Relaxed structures: HfZrN2

Films of HfZrN2 with (110) faces were cut to different thicknesses. Each has the bulk's composition, and bare surfaces. Indices refer to the conventional cell of the ordered crystal (P4/mmm). On the cubic axes of the simpler crystal in which Zr and Hf aren't told apart, (110) is of the type {100}. The in-plane lattice was held at the bulk's, and all atoms relaxed.

The (110) surface of HfZrN2 (P4/mmm), 11.4 Å film, relaxed in PBE (VASP):
20
Lattice="4.5628 0 0 0 4.567 0 0 0 22.1308" pbc="T T F"
N 0 2.284 6.394
N 2.281 0 6.46
Zr 0 0 6.607
Hf 2.281 2.284 6.628
N 0 0 8.79
Hf 2.281 0 8.793
Zr 0 2.284 8.771
N 2.281 2.284 8.79
Zr 0 0 11.065
N 2.281 0 11.065
N 0 2.284 11.065
Hf 2.281 2.284 11.065
N 0 0 13.341
Hf 2.281 0 13.338
N 2.281 2.284 13.341
Zr 0 2.284 13.36
Zr 0 0 15.524
Hf 2.281 2.284 15.503
N 2.281 0 15.671
N 0 2.284 15.737
